Computed properties of ReCo6Ga5 (Cmmm)

This crystal was derived from MnCo6Ga5 (Cmmm) by replacing Mn by Re.

How was it computed?
Structure relaxed by r2SCAN in the program VASP. Also run on that structure: SOGGA (VASP). Relaxed separately: PBEsol (VASP) and the machine-learned potential PET-OMat-S.

Computing times, on virtual CPUs of a shared Intel Xeon server
Method | k-points | One run
r2SCAN (VASP) | 8×8×6 | not given
r2SCAN (GPAW) | 8×8×6 | 16 min on 8 CPUs
PBEsol (VASP) | 8×8×6 | not given
SOGGA (VASP) | 8×8×6 | not given
PET-OMat-S | n/a | under 1 s on 1 CPU
PBEsol+DMFT (w2dynamics) | 10×6×10 | not given
One run is the wall time to compute the 12-atom cell from scratch, at fixed geometry with those k-points, plus any analysis of its bands, orbitals and charges, which differs between methods. DMFT's k-points and times are for primitive cells, which can have fewer atoms, and one run covers its bands and all the iterations of its loop.

r2SCAN tends to overstate a metal's moments. SOGGA is a GGA for solids, which keeps the gradient expansion to second order. The density of states is a broadened average over interpolated bands, and can be 20% or more from the value at the Fermi level itself. The spins were started parallel, and another order may lie lower.

Where are the atoms?
The crystal is orthorhombic (Cmmm). Its primitive cell in POSCAR format:
ReCo6Ga5
1.0
0 -2.0414 -6.1133
0 -2.0414 6.1133
-5.7347 0 0
Re Co Ga
1 6 5
Direct
0 0 0
0.5 0.5 0.2507
0.5 0.5 0.7493
0.8332 0.1668 0.2492
0.1668 0.8332 0.7508
0.1668 0.8332 0.2492
0.8332 0.1668 0.7508
0 0 0.5
0.6647 0.3353 0
0.3353 0.6647 0
0.6672 0.3328 0.5
0.3328 0.6672 0.5

What is known of its stability?
At 0 K, PET-OMat-S finds no imaginary vibration at the zone centre.

What does the calculation predict?
Formation energy (eV/atom): r2SCAN gives −0.146, PBEsol gives −0.220, PET-OMat-S gives −0.157
Spin moment per atom (μB): r2SCAN gives 0.43, PBEsol gives 0.37, SOGGA gives 0.37
Volume per atom (Å³): r2SCAN gives 11.93, PBEsol gives 11.76, PET-OMat-S gives 12.33
Bulk modulus (GPa): PET-OMat-S gives 166
Density of states within 0.4 eV of E_F (states/eV per atom): r2SCAN gives 0.44, PBEsol gives 0.66, SOGGA gives 0.66

It has no band gap in r2SCAN, and the states at the Fermi level are mainly Co d and Re d. Dynamical mean-field theory (PBEsol+DMFT in w2dynamics; U = 7.3 eV and J = 0.88 eV on Co d) describes the paramagnet at 600 K. Such results depend on U and J. The paramagnet is a Fermi liquid. It has a mass enhancement of 1.7 and no large unscreened d moment.